Computed properties of Sr2Zn4AlGaGe2 (Amm2)

Sr2Zn4AlGaGe2 was built from SrZn2GaGe (I4mm) by replacing 50% of the Ga by Al in an ordered pattern.

The geometry is from r2SCAN (500 eV cutoff) under symmetry constraints. Values from the hybrid HSE06, PBEsol and the machine-learned potential PET-OMat-S follow a separate relaxation.

Computing times, on virtual CPUs of a shared AMD EPYC server
Method | k-points | One run
r2SCAN | 6×5×6 | 1.7 min on 1 CPU
PBEsol | 6×5×6 | 79 s on 1 CPU
r2SCAN (second run) | 6×5×6 | 67 s on 1 CPU
HSE06 | 6×5×6 | 2.9 min on 6 CPUs
HSEsol | 6×5×6 | 1.8 min on 6 CPUs
PET-OMat-S | n/a | under 1 s on 1 CPU
One run is the wall time to compute the 10-atom cell from scratch, at fixed geometry with those k-points, plus any analysis of its bands, orbitals and charges, which differs between methods.

HSE06 tends to make a metal's bands too wide and its moments too large, so a GGA is often nearer to measurement. The density of states is a broadened average over interpolated bands, and can be 20% or more from the value at the Fermi level itself.

{"space_group": "Amm2 (No. 38)", "abc_angstrom": [6.087, 6.091, 10.891], "angles": [90, 90, 90], "sites": [["Zn", "8f", 0.2509, 0.2523, 0.2502], ["Al", "2a", 0, 0, 0.3794], ["Ga", "2b", 0.5, 0, 0.8809], ["Ge", "2b", 0.5, 0, 0.1148], ["Ge", "2a", 0, 0, 0.6135], ["Sr", "2a", 0, 0, 0.0024], ["Sr", "2b", 0.5, 0, 0.5014]]}

At 0 K, r2SCAN finds no imaginary vibration at the zone centre.

Property | Method and value
Formation energy (eV/atom) | r2SCAN gives −0.416, HSE06 gives −0.381, PBEsol gives −0.381, PET-OMat-S gives −0.368
Volume per atom (Å³) | r2SCAN gives 20.19, HSE06 gives 20.63, PBEsol gives 19.68, PET-OMat-S gives 20.92
Bulk modulus (GPa) | PBEsol gives 63, PET-OMat-S gives 51
Density of states within 0.4 eV of E_F (states/eV per atom) | r2SCAN gives 0.22, HSE06 gives 0.20, PBEsol gives 0.24
Shear modulus (GPa) | PBEsol gives 44, PET-OMat-S gives 35
Debye temperature from elasticity (K) | PBEsol gives 336, PET-OMat-S gives 303

It has no band gap in r2SCAN. It has none in HSE06 or HSEsol either.